Relaxed structures: AgAl

In AgAl, every Al atom was replaced by Co, Ru, In or Sn. Each began in the structure of AgAl, and the atoms and the lattice relaxed within its symmetry.

AgCo (P-6m2), spin-polarized, relaxed in PBEsol (VASP):
{"group": "P-6m2", "cell": {"a": 2.665, "c": 4.475}, "sites": [["Ag", "1e", "2/3", "1/3", 0], ["Co", "1b", 0, 0, 0.5]]}

AgCo (P-6m2), spin-polarized, relaxed in r2SCAN (VASP):
{"group": "P-6m2", "cell": {"a": 2.683, "c": 4.614}, "sites": [["Ag", "1e", "2/3", "1/3", 0], ["Co", "1b", 0, 0, 0.5]]}

AgRu (P-6m2), relaxed in PBEsol (VASP):
{"group": "P-6m2", "cell": {"a": 2.699, "c": 4.727}, "sites": [["Ag", "1e", "2/3", "1/3", 0], ["Ru", "1b", 0, 0, 0.5]]}

AgRu (P-6m2), relaxed in PBE (GPAW):
{"group": "P-6m2", "cell": {"a": 2.738, "c": 4.822}, "sites": [["Ag", "1e", "2/3", "1/3", 0], ["Ru", "1b", 0, 0, 0.5]]}

AgRu (P-6m2), relaxed in r2SCAN (VASP):
{"group": "P-6m2", "cell": {"a": 2.714, "c": 4.806}, "sites": [["Ag", "1e", "2/3", "1/3", 0], ["Ru", "1b", 0, 0, 0.5]]}

AgIn (P-6m2), relaxed in r2SCAN (VASP):
{"group": "P-6m2", "cell": {"a": 3.214, "c": 4.61}, "sites": [["Ag", "1e", "2/3", "1/3", 0], ["In", "1b", 0, 0, 0.5]]}

AgSn (P-6m2), unstable to distortion according to a learned potential, relaxed in PBEsol (VASP):
{"group": "P-6m2", "cell": {"a": 3.309, "c": 4.515}, "sites": [["Ag", "1e", "2/3", "1/3", 0], ["Sn", "1b", 0, 0, 0.5]]}

AgSn (P-6m2), unstable to distortion according to a learned potential, relaxed in PBE (GPAW):
{"group": "P-6m2", "cell": {"a": 3.386, "c": 4.593}, "sites": [["Ag", "1e", "2/3", "1/3", 0], ["Sn", "1b", 0, 0, 0.5]]}

AgSn (P-6m2), unstable to distortion according to a learned potential, relaxed in r2SCAN (VASP):
{"group": "P-6m2", "cell": {"a": 3.348, "c": 4.572}, "sites": [["Ag", "1e", "2/3", "1/3", 0], ["Sn", "1b", 0, 0, 0.5]]}

AgSn (P-6m2), held on the lattice of AgAl, relaxed in PBEsol (VASP):
{"group": "P-6m2", "cell": {"a": 2.922, "c": 4.375}, "sites": [["Ag", "1e", "2/3", "1/3", 0], ["Sn", "1b", 0, 0, 0.5]]}

AgSn (P-6m2), held on the lattice of AgAl, relaxed in PBE (GPAW):
{"group": "P-6m2", "cell": {"a": 2.969, "c": 4.439}, "sites": [["Ag", "1e", "2/3", "1/3", 0], ["Sn", "1b", 0, 0, 0.5]]}

AgSn (P-6m2), held on the lattice of AgAl, relaxed in r2SCAN (VASP):
{"group": "P-6m2", "cell": {"a": 2.925, "c": 4.419}, "sites": [["Ag", "1e", "2/3", "1/3", 0], ["Sn", "1b", 0, 0, 0.5]]}
